Crystal record: Ti4MoWNi2 (P4/mmm)

This crystal was derived from Ti2CrCo (P4/mmm) by making a 1 + 1 superlattice of Cr and Mo (110) planes, then replacing Co by Ni, then replacing Cr by W.

Structure relaxed by r2SCAN in our DFT code. Relaxed separately: the hybrid HSE06 (our DFT code), PBEsol (our DFT code) and the machine-learned potential SevenNet-l3i5.

Computing times, on virtual CPUs of a shared AMD EPYC server
Method | k-points | One run
r2SCAN (our DFT code) | 9×9×6 | 60 s on 1 CPU
r2SCAN (VASP) | 9×9×6 | not given
PBEsol (our DFT code) | 9×9×6 | 36 s on 1 CPU
r2SCAN+rVV10 (our DFT code) | 9×9×6 | 33 s on 1 CPU
OFR2 (VASP) | 9×9×6 | not given
HSE06 (our DFT code) | 7×7×5 | 58 s on 4 CPUs
SevenNet-l3i5 | n/a | under 1 s on 1 CPU
PBEsol+DMFT (w2dynamics) | 8×8×6 | not given
One run is the wall time to compute the 8-atom cell from scratch, at fixed geometry with those k-points, plus any analysis of its bands, orbitals and charges, which differs between methods. DMFT's k-points and times are for primitive cells, which can have fewer atoms, and one run covers its bands and all the iterations of its loop.

The properties listed below are for a state with no moment on Ni. HSE06 tends to make a metal's bands too wide and its moments too large, so a GGA is often nearer to measurement. The density of states is a broadened average over interpolated bands, and can be 20% or more from the value at the Fermi level itself.

The crystal is tetragonal, P4/mmm (No. 123), with a = 4.404 Å, c = 6.040 Å. Its sites are Ti 4i (0, 1/2, 0.253); Mo 1c (1/2, 1/2, 0); W 1a (0, 0, 0); Ni 1d (1/2, 1/2, 1/2), 1b (0, 0, 1/2).

At 0 K, PBEsol finds no imaginary vibration at the zone centre, though SevenNet-l3i5 finds it unstable, with imaginary vibration at the zone centre (down to 35i cm⁻¹).

Property | r2SCAN | HSE06 | PBEsol | SevenNet-l3i5
Formation energy (eV/atom) | −0.225 | −0.199 | −0.250 | −0.340
Volume per atom (Å³) | 14.64 | 14.63 | 14.32 | 14.70
Bulk modulus (GPa) | 176 | 177 | 180 | 176
Density of states at E_F (states/eV per atom) | 0.88 | 0.59 | 0.94 | n/a
Shear modulus (GPa) | 56 | n/a | 58 | 50
Debye temperature from elasticity (K) | 354 | n/a | 361 | 336
Highest phonon at Γ (cm⁻¹) | n/a | n/a | 310 | 265

It has no band gap in r2SCAN. It has none in HSE06 either. LDA in the program GPAW has no result, as it didn't converge within the allowed steps. Dynamical mean-field theory (PBEsol+DMFT in w2dynamics; U = 3.2 eV and J = 0.53 eV on Mo d; U = 8.5 eV and J = 0.93 eV on Ni d; U = 3.7 eV and J = 0.57 eV on Ti d) describes the paramagnet at 600 K. Such results depend on U and J. The paramagnet is a Fermi liquid. It has a mass enhancement of 1.2 and no large unscreened d moment.